Relaxed structures: Si6Ge5Sn

Shear strain was applied to Si6Ge5Sn between [010] and [100]. The strain is the decrease of the right angle between them, in hundredths of a radian. Indices refer to the conventional cell of the ordered crystal (Cm). Only the atoms relaxed in the strained cells.

Si6Ge5Sn (Cm), +1.5% shear strain between [010] and [100], relaxed in PBE (GPAW):
12
Lattice="4.0225 0.0352 0.0024 0.0203 2.3161 6.5673 -2.0998 -10.4404 0.0032" pbc="T T T"
Sn -0.076 -8.492 0.588
Ge -0.02 -2.285 0.872
Si -0.039 -4.587 1.653
Si 1.936 -8.926 2.088
Si -0.009 -0.774 2.809
Ge 1.972 -5.016 2.996
Si 1.945 -7.34 3.808
Si 2.002 -1.187 4.069
Si 1.988 -3.411 4.872
Ge -0.067 -7.786 5.096
Ge 2.012 0.335 5.991
Ge -0.024 -3.697 6.24

Si6Ge5Sn (Cm), +3% shear strain between [010] and [100], relaxed in PBE (GPAW):
12
Lattice="4.0225 0.0654 0.0024 0.0377 2.316 6.5673 -2.178 -10.4556 0.0032" pbc="T T T"
Sn -0.143 -8.492 0.587
Ge -0.038 -2.285 0.872
Si -0.074 -4.587 1.653
Si 1.869 -8.911 2.088
Si -0.018 -0.774 2.809
Ge 1.937 -5.001 2.996
Si 1.887 -7.325 3.808
Si 1.993 -1.172 4.069
Si 1.967 -3.396 4.872
Ge -0.126 -7.787 5.096
Ge 2.012 0.35 5.991
Ge -0.045 -3.697 6.24

Si6Ge5Sn (Cm), +4.5% shear strain between [010] and [100], relaxed in PBE (GPAW):
12
Lattice="4.0225 0.0956 0.0024 0.0551 2.316 6.5673 -2.2562 -10.4708 0.0031" pbc="T T T"
Sn -0.211 -8.492 0.587
Ge -0.056 -2.285 0.872
Si -0.109 -4.587 1.653
Si 1.802 -8.896 2.088
Si -0.027 -0.774 2.809
Ge 1.903 -4.986 2.996
Si 1.828 -7.31 3.808
Si 1.984 -1.157 4.069
Si 1.946 -3.381 4.872
Ge -0.185 -7.787 5.095
Ge 2.011 0.364 5.991
Ge -0.066 -3.697 6.24
